Relaxed structures: CdSnP2

In CdSnP2, one Sn atom in 8 was replaced by Er or Lu. All runs used one cell of 32 atoms, in which the atoms and the lattice relaxed.

CdSnP2 (I-42d), relaxed in PBEsol:
{"group": "I-42d", "cell": {"a": 5.892, "c": 11.544}, "sites": [["Cd", "4a", 0, 0, 0], ["P", "8d", 0.2459, 0.75, 0.625], ["Sn", "4b", 0, 0, 0.5]]}

Er substituting for Sn in CdSnP2 (I-42d), 1 in 8, spin-polarized, relaxed in PBEsol:
{"group": "I-4", "cell": {"a": 8.279, "c": 23.628}, "sites": [["Cd", "4e", 0, 0, 0.2523], ["Cd", "4f", 0, 0.5, 0.5068], ["Cd", "8g", 0.2458, 0.7511, 0.3755], ["Er", "2d", 0, 0.5, 0.75], ["P", "8g", 0.0002, 0.7487, 0.1876], ["P", "8g", 0.003, 0.7437, 0.4417], ["P", "8g", 0.004, 0.2428, 0.9353], ["P", "8g", 0.0071, 0.7573, 0.6821], ["Sn", "2a", 0, 0, 0], ["Sn", "2b", 0, 0, 0.5], ["Sn", "2c", 0, 0.5, 0.25], ["Sn", "8g", 0.2394, 0.2541, 0.3767]]}

Lu substituting for Sn in CdSnP2 (I-42d), 1 in 8, relaxed in PBEsol:
{"group": "I-4", "cell": {"a": 8.29, "c": 23.479}, "sites": [["Cd", "4e", 0, 0, 0.2521], ["Cd", "4f", 0, 0.5, 0.5054], ["Cd", "8g", 0.2462, 0.7529, 0.3749], ["Lu", "2d", 0, 0.5, 0.75], ["P", "8g", 0.0003, 0.2513, 0.1876], ["P", "8g", 0.002, 0.7454, 0.4408], ["P", "8g", 0.0032, 0.2439, 0.9356], ["P", "8g", 0.0075, 0.7541, 0.6841], ["Sn", "2a", 0, 0, 0], ["Sn", "2b", 0, 0, 0.5], ["Sn", "2c", 0, 0.5, 0.25], ["Sn", "8g", 0.2416, 0.2532, 0.376]]}
